Relaxed structures: HfTi2

Films of HfTi2 with (100) faces were cut to different thicknesses. Each has the bulk's composition, and bare surfaces. Indices refer to the conventional cell of the ordered crystal (C2/m). On the hexagonal axes of the simpler crystal in which Ti and Hf aren't told apart, (100) is of the type {10-12}. The in-plane lattice was held at the bulk's, and all atoms relaxed.

HfTi2 (C2/m), relaxed in PBE:
{"group": "C2/m", "cell": {"a": 10.936, "b": 3.061, "c": 7.07, "beta": 103.84}, "sites": [["Hf", "4i", 0.0228, 0, 0.2956], ["Ti", "4i", 0.1453, 0.5, 0.0293], ["Ti", "4i", 0.1991, 0.5, 0.6415]]}

The (100) surface of HfTi2 (C2/m), 5.3 Å film, relaxed in PBE:
6
Lattice="3.0612 0 0 0 7.0695 0 0 0 17.8243" pbc="T T F"
Hf 0 2.174 6.663
Ti 1.531 6.94 7.85
Ti 1.531 3.991 8.432
Ti 0 1.771 9.392
Ti 0 5.891 9.975
Hf 1.531 3.587 11.161

The (100) surface of HfTi2 (C2/m), 10.6 Å film, relaxed in PBE:
12
Lattice="3.0612 0 0 0 7.0695 0 0 0 23.1335" pbc="T T F"
Hf 0 2.184 6.664
Ti 1.531 6.987 7.819
Ti 1.531 3.974 8.415
Ti 0 1.772 9.445
Ti 0 5.953 9.971
Hf 1.531 3.732 11.328
Hf 1.531 0.722 11.805
Ti 0 5.571 13.162
Ti 0 2.682 13.689
Ti 1.531 0.48 14.719
Ti 1.531 4.537 15.314
Hf 0 2.27 16.469

The (100) surface of HfTi2 (C2/m), 15.9 Å film, relaxed in PBE:
18
Lattice="3.0612 0 0 0 7.0695 0 0 0 28.4426" pbc="T T F"
Hf 0 2.183 6.666
Ti 1.531 6.992 7.819
Ti 1.531 3.97 8.42
Ti 0 1.774 9.444
Ti 0 5.953 9.98
Hf 1.531 3.745 11.331
Hf 1.531 0.732 11.81
Ti 0 5.591 13.12
Ti 0 2.712 13.673
Ti 1.531 0.434 14.769
Ti 1.531 4.625 15.322
Hf 0 2.414 16.633
Hf 0 6.471 17.112
Ti 1.531 4.262 18.463
Ti 1.531 1.372 18.998
Ti 0 6.246 20.023
Ti 0 3.224 20.623
Hf 1.531 0.963 21.776

The (100) surface of HfTi2 (C2/m), 21.2 Å film, relaxed in PBE:
24
Lattice="3.0612 0 0 0 7.0695 0 0 0 33.7517" pbc="T T F"
Hf 0 2.183 6.666
Ti 1.531 6.995 7.822
Ti 1.531 3.969 8.422
Ti 0 1.772 9.443
Ti 0 5.952 9.983
Hf 1.531 3.742 11.332
Hf 1.531 0.73 11.812
Ti 0 5.591 13.117
Ti 0 2.705 13.679
Ti 1.531 0.434 14.769
Ti 1.531 4.628 15.327
Hf 0 2.424 16.635
Hf 0 6.484 17.116
Ti 1.531 4.28 18.424
Ti 1.531 1.405 18.983
Ti 0 6.203 20.072
Ti 0 3.317 20.635
Hf 1.531 1.109 21.94
Hf 1.531 5.166 22.42
Ti 0 2.956 23.769
Ti 0 0.067 24.309
Ti 1.531 4.939 25.329
Ti 1.531 1.913 25.93
Hf 0 6.725 27.086
